Computed properties of Ga6SbBi5 (Cm)

The starting structure is that of GaBi (F-43m), with 1/6 of the Bi replaced by Sb in one ordered arrangement.

We optimised the atoms and lattice with plane-wave PBEsol in GPAW, keeping the symmetry. For comparison we relaxed it with the machine-learned potential PET-MAD-S 1.6.

Computing times, on virtual CPUs of a shared server
Method | k-points | One run
PBEsol (GPAW) | 7×7×3 | 3.8 min on 8 CPUs
r2SCAN (GPAW) | 7×7×3 | 12 min on 8 CPUs
PET-MAD-S 1.6 | n/a | under 1 s on 1 CPU
One run is the wall time to compute the 12-atom cell from scratch, at fixed geometry with those k-points, plus any analysis of its bands, orbitals and charges, which differs between methods.

The density of states is a broadened average over interpolated bands, and can be 20% or more from the value at the Fermi level itself. The orbitals' densities at the program's own Fermi level add up to more than the PBEsol density of states. Two such values in three are over 10% too low, and some by half.

The crystal is monoclinic (Cm). Its primitive cell in extended XYZ format, in Å:
12
Lattice="-2.2281 -3.1437 6.667 2.2281 -3.1437 6.667 0 12.5662 0" pbc="T T T"
Ga 0 4.645 6.659
Ga 0 -1.531 11.152
Ga 0 -1.565 6.675
Ga 0 10.985 2.226
Ga 0 4.687 11.123
Ga 0 4.744 2.165
Sb 0 0.005 13.332
Bi 0 0.004 0.002
Bi 0 6.256 4.442
Bi 0 0.023 8.894
Bi 0 0.023 4.451
Bi 0 6.254 8.883

Property | Method and value
Formation energy (eV/atom) | PBEsol gives 0.004, PET-MAD-S 1.6 gives −0.061
Volume per atom (Å³) | PBEsol gives 31.11, PET-MAD-S 1.6 gives 31.59
Bulk modulus (GPa) | PET-MAD-S 1.6 gives 43
Density of states within 0.4 eV of E_F (states/eV per atom) | PBEsol gives 0.09

It has no band gap in PBEsol. Local-orbital BLYP in the program SIESTA disagrees on the volume per atom, giving 35.69 Å³.

At 0 K, PET-MAD-S 1.6 finds no imaginary vibration in a supercell of 48 atoms.